Relaxed structures: Sn3PtS3Se5

In Sn3PtS3Se5, every Pt atom was replaced by Zr, Nb or Hf. Each began in the structure of Sn3PtS3Se5, and the atoms and the lattice relaxed within its symmetry.

Sn3PtS3Se5 (P3m1), relaxed in rev-vdW-DF2 (VASP):
{"group": "P3m1", "cell": {"a": 3.771, "c": 23.015}, "sites": [["Pt", "1a", 0, 0, 0.2478], ["S", "1b", "1/3", "2/3", 0.5578], ["S", "1c", "2/3", "1/3", 0.1978], ["S", "1c", "2/3", "1/3", 0.6788], ["Se", "1b", "1/3", "2/3", 0.0847], ["Se", "1b", "1/3", "2/3", 0.3032], ["Se", "1b", "1/3", "2/3", 0.813], ["Se", "1c", "2/3", "1/3", 0.4234], ["Se", "1c", "2/3", "1/3", 0.943], ["Sn", "1a", 0, 0, 0.0139], ["Sn", "1a", 0, 0, 0.4944], ["Sn", "1a", 0, 0, 0.7425]]}

Sn3ZrS3Se5 (P3m1), relaxed in r2SCAN+rVV10 (VASP):
{"group": "P3m1", "cell": {"a": 3.763, "c": 24.457}, "sites": [["S", "1b", "1/3", "2/3", 0.5639], ["S", "1c", "2/3", "1/3", 0.1918], ["S", "1c", "2/3", "1/3", 0.6837], ["Se", "1b", "1/3", "2/3", 0.0665], ["Se", "1b", "1/3", "2/3", 0.3138], ["Se", "1b", "1/3", "2/3", 0.8076], ["Se", "1c", "2/3", "1/3", 0.4401], ["Se", "1c", "2/3", "1/3", 0.9358], ["Sn", "1a", 0, 0, 0.0012], ["Sn", "1a", 0, 0, 0.5052], ["Sn", "1a", 0, 0, 0.7425], ["Zr", "1a", 0, 0, 0.248]]}

Sn3ZrS3Se5 (P3m1), relaxed in rev-vdW-DF2 (VASP):
{"group": "P3m1", "cell": {"a": 3.779, "c": 24.106}, "sites": [["S", "1b", "1/3", "2/3", 0.5664], ["S", "1c", "2/3", "1/3", 0.1915], ["S", "1c", "2/3", "1/3", 0.6815], ["Se", "1b", "1/3", "2/3", 0.0678], ["Se", "1b", "1/3", "2/3", 0.3155], ["Se", "1b", "1/3", "2/3", 0.8093], ["Se", "1c", "2/3", "1/3", 0.4386], ["Se", "1c", "2/3", "1/3", 0.9329], ["Sn", "1a", 0, 0, 0.0004], ["Sn", "1a", 0, 0, 0.5058], ["Sn", "1a", 0, 0, 0.7421], ["Zr", "1a", 0, 0, 0.2483]]}

Sn3NbS3Se5 (P3m1), relaxed in rev-vdW-DF2 (VASP):
{"group": "P3m1", "cell": {"a": 3.71, "c": 24.145}, "sites": [["Nb", "1a", 0, 0, 0.2477], ["S", "1b", "1/3", "2/3", 0.5629], ["S", "1c", "2/3", "1/3", 0.1913], ["S", "1c", "2/3", "1/3", 0.6812], ["Se", "1b", "1/3", "2/3", 0.0733], ["Se", "1b", "1/3", "2/3", 0.3136], ["Se", "1b", "1/3", "2/3", 0.8107], ["Se", "1c", "2/3", "1/3", 0.4333], ["Se", "1c", "2/3", "1/3", 0.9367], ["Sn", "1a", 0, 0, 0.0051], ["Sn", "1a", 0, 0, 0.5015], ["Sn", "1a", 0, 0, 0.7427]]}

Sn3HfS3Se5 (P3m1), relaxed in rev-vdW-DF2 (VASP):
{"group": "P3m1", "cell": {"a": 3.769, "c": 24.191}, "sites": [["Hf", "1a", 0, 0, 0.2483], ["S", "1b", "1/3", "2/3", 0.5664], ["S", "1c", "2/3", "1/3", 0.1923], ["S", "1c", "2/3", "1/3", 0.6817], ["Se", "1b", "1/3", "2/3", 0.0676], ["Se", "1b", "1/3", "2/3", 0.3141], ["Se", "1b", "1/3", "2/3", 0.8093], ["Se", "1c", "2/3", "1/3", 0.4388], ["Se", "1c", "2/3", "1/3", 0.933], ["Sn", "1a", 0, 0, 0.0004], ["Sn", "1a", 0, 0, 0.5059], ["Sn", "1a", 0, 0, 0.7422]]}
